Relaxed structures: InGa3Te4

Biaxial strain was applied to InGa3Te4 in the (0001) plane. Positive strain is tensile. The atoms and the rest of the lattice relaxed, so that the only stress is the imposed one.

InGa3Te4 (P3m1), +1% biaxial strain in the (0001) plane, relaxed in PBE+D3(BJ) (GPAW):
{"group": "P3m1", "cell": {"a": 4.175, "c": 16.66}, "sites": [["Ga", "1a", 0, 0, 0.9166], ["Ga", "1c", "2/3", "1/3", 0.4281], ["Ga", "1c", "2/3", "1/3", 0.5753], ["In", "1a", 0, 0, 0.0733], ["Te", "1b", "1/3", "2/3", 0.354], ["Te", "1b", "1/3", "2/3", 0.6494], ["Te", "1c", "2/3", "1/3", 0.1611], ["Te", "1c", "2/3", "1/3", 0.8422]]}

InGa3Te4 (P3m1), +2% biaxial strain in the (0001) plane, relaxed in PBE+D3(BJ) (GPAW):
{"group": "P3m1", "cell": {"a": 4.216, "c": 16.496}, "sites": [["Ga", "1a", 0, 0, 0.9156], ["Ga", "1c", "2/3", "1/3", 0.4272], ["Ga", "1c", "2/3", "1/3", 0.5762], ["In", "1a", 0, 0, 0.0741], ["Te", "1b", "1/3", "2/3", 0.3539], ["Te", "1b", "1/3", "2/3", 0.6497], ["Te", "1c", "2/3", "1/3", 0.1614], ["Te", "1c", "2/3", "1/3", 0.8419]]}

InGa3Te4 (P3m1), +3% biaxial strain in the (0001) plane, relaxed in PBE+D3(BJ) (GPAW):
{"group": "P3m1", "cell": {"a": 4.258, "c": 16.37}, "sites": [["Ga", "1a", 0, 0, 0.915], ["Ga", "1c", "2/3", "1/3", 0.4266], ["Ga", "1c", "2/3", "1/3", 0.5769], ["In", "1a", 0, 0, 0.0748], ["Te", "1b", "1/3", "2/3", 0.354], ["Te", "1b", "1/3", "2/3", 0.6497], ["Te", "1c", "2/3", "1/3", 0.1612], ["Te", "1c", "2/3", "1/3", 0.8419]]}

InGa3Te4 (P3m1), +3% biaxial strain in the (0001) plane, other dimensions held, relaxed in PBE+D3(BJ) (GPAW):
{"group": "P3m1", "cell": {"a": 4.258, "c": 16.787}, "sites": [["Ga", "1a", 0, 0, 0.9168], ["Ga", "1c", "2/3", "1/3", 0.4281], ["Ga", "1c", "2/3", "1/3", 0.5752], ["In", "1a", 0, 0, 0.0733], ["Te", "1b", "1/3", "2/3", 0.3567], ["Te", "1b", "1/3", "2/3", 0.6467], ["Te", "1c", "2/3", "1/3", 0.1583], ["Te", "1c", "2/3", "1/3", 0.8448]]}
